Relaxed structures: CuNiSeTe

In CuNiSeTe at 12 GPa, every Cu atom was replaced by Li, Ag or Au. Each began in the structure of CuNiSeTe, and the atoms and the lattice relaxed at 12 GPa within its symmetry.

LiNiSeTe (R3m), at 12 GPa, relaxed in PBEsol (GPAW) (doubtful):
{"group": "R3m", "cell": {"a": 3.587, "c": 16.889}, "sites": [["Li", "3a", 0, 0, 0.4854], ["Ni", "3a", 0, 0, 0.0101], ["Se", "3a", 0, 0, 0.7457], ["Te", "3a", 0, 0, 0.2587]]}

AgNiSeTe (R3m), at 12 GPa, relaxed in PBEsol (GPAW):
{"group": "R3m", "cell": {"a": 3.486, "c": 19.506}, "sites": [["Ag", "3a", 0, 0, 0.5049], ["Ni", "3a", 0, 0, 0.9947], ["Se", "3a", 0, 0, 0.2637], ["Te", "3a", 0, 0, 0.7368]]}

AuNiSeTe (R3m), at 12 GPa, relaxed in PBEsol (GPAW) (doubtful):
{"group": "R3m", "cell": {"a": 3.516, "c": 19.281}, "sites": [["Au", "3a", 0, 0, 0.4964], ["Ni", "3a", 0, 0, 0.0047], ["Se", "3a", 0, 0, 0.7361], ["Te", "3a", 0, 0, 0.2628]]}
